Relaxed structures: Ge3Bi2Te6

In Ge3Bi2Te6, one Ge atom in 9 (site 2 of 3) was replaced by B, Al or In. All runs used one cell of 33 atoms, in which the atoms and the lattice relaxed.

Ge3Bi2Te6 (Cm), relaxed in rVV10:
{"group": "Cm", "cell": {"a": 7.521, "b": 4.351, "c": 21.927, "beta": 96.45}, "sites": [["Bi", "2a", 0.2292, 0.5, 0.1872], ["Bi", "2a", 0.4972, 0.5, 0.9913], ["Ge", "2a", 0.0445, 0.5, 0.6334], ["Ge", "2a", 0.2677, 0, 0.8043], ["Ge", "2a", 0.4582, 0, 0.3743], ["Te", "2a", 0.0901, 0, 0.2703], ["Te", "2a", 0.1358, 0.5, 0.9071], ["Te", "2a", 0.19, 0, 0.5692], ["Te", "2a", 0.3128, 0.5, 0.4388], ["Te", "2a", 0.3625, 0, 0.088], ["Te", "2a", 0.4129, 0.5, 0.739]]}

B substituting for Ge (site 2 of 3) in Ge3Bi2Te6 (Cm), 1 in 9, relaxed in rVV10:
33
Lattice="-6.4619 3.7293 -0.0003 6.4632 3.7315 0.0007 -2.1562 -1.2449 -22.0154" pbc="T T T"
Bi -4.31 2.482 -21.814
Bi 0.002 2.488 -21.812
Bi 4.304 2.488 -21.813
Te -2.162 1.238 -19.954
Te 2.153 1.251 -19.954
Te 0.006 4.969 -19.954
Ge 0 -0.001 -17.698
Ge -2.154 3.73 -17.698
Ge 2.154 3.73 -17.704
Te -4.306 2.485 -16.261
Te -0.005 2.484 -16.26
Te 4.309 2.49 -16.26
Ge 2.154 1.244 -13.962
Ge 0.001 4.974 -13.962
Ge -2.154 1.243 -13.901
Te -6.424 3.707 -12.527
Te 2.117 3.709 -12.527
Te -2.154 3.774 -12.527
Te -4.06 2.341 -9.487
Te -0.252 2.341 -9.485
Te 4.307 2.775 -9.486
B -2.156 1.242 -9.095
Ge -4.308 4.972 -8.069
Ge -0.001 4.974 -8.069
Te -6.437 3.714 -5.99
Te 2.129 3.716 -5.989
Te -2.154 3.759 -5.99
Bi -4.33 2.498 -4.115
Bi 0.021 2.499 -4.115
Bi -2.154 6.192 -4.115
Te 2.154 1.244 -1.981
Te 0.001 4.973 -1.981
Te -2.154 1.243 -1.914

Al substituting for Ge (site 2 of 3) in Ge3Bi2Te6 (Cm), 1 in 9, relaxed in rVV10:
33
Lattice="-6.4987 3.7519 0.0004 6.4988 3.7521 -0.0007 -2.1645 -1.2497 -21.8181" pbc="T T T"
Bi -4.33 2.479 -21.645
Bi 0.021 2.513 -21.646
Bi 4.315 2.514 -21.645
Te -2.153 1.258 -19.789
Te -4.331 4.992 -19.791
Te -0.009 5.009 -19.791
Ge 0.003 0.001 -17.552
Ge -2.164 3.754 -17.552
Ge 2.169 3.754 -17.56
Te -4.329 2.5 -16.12
Te 0.004 2.504 -16.122
Te 4.333 2.505 -16.121
Ge -2.164 1.252 -13.805
Ge -4.331 5.003 -13.811
Ge 0.001 5.004 -13.811
Te -6.492 3.75 -12.404
Te -2.164 3.759 -12.404
Te 2.163 3.75 -12.407
Te -4.305 2.485 -9.498
Te -0.026 2.486 -9.5
Te 4.333 2.533 -9.499
Al -2.164 1.252 -8.189
Ge 2.167 1.251 -8.121
Ge 0.001 5.003 -8.121
Te -0.072 0.04 -5.958
Te -2.167 3.669 -5.958
Te 2.234 3.791 -5.957
Bi -4.359 2.516 -4.116
Bi 0.025 2.516 -4.116
Bi -2.167 6.223 -4.117
Te -2.167 1.25 -1.935
Te 2.166 1.25 -1.934
Te 0 5.003 -1.934

In substituting for Ge (site 2 of 3) in Ge3Bi2Te6 (Cm), 1 in 9, relaxed in rVV10:
33
Lattice="-6.5283 3.7674 0.0001 6.5297 3.7699 -0.0002 -2.1762 -1.2564 -21.9118" pbc="T T T"
Bi -4.351 2.499 -21.709
Bi 0.013 2.519 -21.71
Bi 4.342 2.521 -21.709
Te -2.17 1.26 -19.865
Te -4.351 5.019 -19.864
Te -0.003 5.028 -19.864
Ge -6.526 3.768 -17.635
Ge -2.174 3.77 -17.635
Ge 2.178 3.769 -17.64
Te -4.349 2.511 -16.21
Te 0.002 2.513 -16.211
Te 4.354 2.516 -16.21
Ge -2.176 1.256 -13.907
Ge 2.177 1.257 -13.907
Ge 0.002 5.025 -13.907
Te -0.006 0.005 -12.512
Te -2.175 3.76 -12.512
Te 2.185 3.774 -12.512
Te -4.476 2.581 -9.647
Te 0.121 2.582 -9.646
Te -2.177 6.139 -9.647
In -2.177 1.255 -8.195
Ge 2.176 1.256 -8.225
Ge 0 5.025 -8.225
Te -0.02 0.01 -5.881
Te -2.177 3.746 -5.881
Te 2.195 3.78 -5.882
Bi -4.356 2.513 -4.069
Bi 0.004 2.514 -4.068
Bi -2.176 6.276 -4.069
Te -2.176 1.256 -1.874
Te 2.176 1.257 -1.893
Te 0.001 5.025 -1.893
